Crystal record: Sc4FePt (P4/mmm)

Sc4FePt was derived from Sc4RuCo (P4/mmm) by replacing Ru by Fe, then replacing Co by Pt.

PBEsol: plane-wave DFT (VASP), gave the structure
PET-OMat-S: machine-learned potential, relaxed for itself
r2SCAN: meta-GGA DFT (VASP), at the PBEsol geometry
TM: meta-GGA DFT (VASP), at the PBEsol geometry

Computing times, on virtual CPUs of a shared Intel Xeon server
Method | k-points | One run
PBEsol (VASP) | 11×11×3 | 92 s on 1 CPU
r2SCAN (VASP) | 11×11×3 | 3.5 min on 2 CPUs
TM (VASP) | 11×11×3 | 6.3 min on 2 CPUs
PET-OMat-S | n/a | under 1 s on 1 CPU
One run is the wall time to compute the 6-atom cell from scratch, at fixed geometry with those k-points, plus any analysis of its bands, orbitals and charges, which differs between methods.

The properties listed below are for a state with no moment on Fe. Optical values are for the mean permittivity over polarisations, from direct transitions, broadened by 0.1 eV or more, and lack excitons, local fields and phonons. They have a k-mesh of their own (18×18×6), which can leave them a few per cent off. Free electrons have Gaussian fillings of 0.2 eV here, and an assumed damping of 0.1 eV. In tests on known metals, the reflectance of orange or red light was typically 5 points off, but up to 30 in coloured ones such as copper and gold. In tests on known crystals, the index and extinction at 193 nm were typically 0.1 off, and at times 0.6. TM is Tao and Mo's meta-GGA, which comes from an expansion of the density matrix. The density of states is a broadened average over interpolated bands, and can be 20% or more from the value at the Fermi level itself.

The crystal is tetragonal, P4/mmm (No. 123), with a = 3.154 Å, c = 11.583 Å. Its sites are Sc 2g (0, 0, 0.3739), 2h (1/2, 1/2, 0.1427); Pt 1a (0, 0, 0); Fe 1d (1/2, 1/2, 1/2).

At 0 K, PET-OMat-S finds it unstable, with imaginary vibration in a supercell of 24 atoms (down to 44i cm⁻¹).

Property | PBEsol | PET-OMat-S | r2SCAN | TM
Formation energy (eV/atom) | −0.432 | −0.435 | n/a | n/a
Volume per atom (Å³) | 19.20 | 19.88 | n/a | n/a
Reflectance at 589 nm (%) | 48.9 | n/a | 51.3 | 49.7
Refractive index at 589 nm | 2.48 | n/a | 2.26 | 2.25
Extinction coefficient at 193 nm | 2.24 | n/a | 2.02 | 2.13
Bulk modulus (GPa) | n/a | 66 | n/a | n/a
Density of states at E_F (states/eV per atom) | 0.95 | n/a | 0.71 | 0.81

It has no band gap in PBEsol, and the states at the Fermi level are mainly Sc d.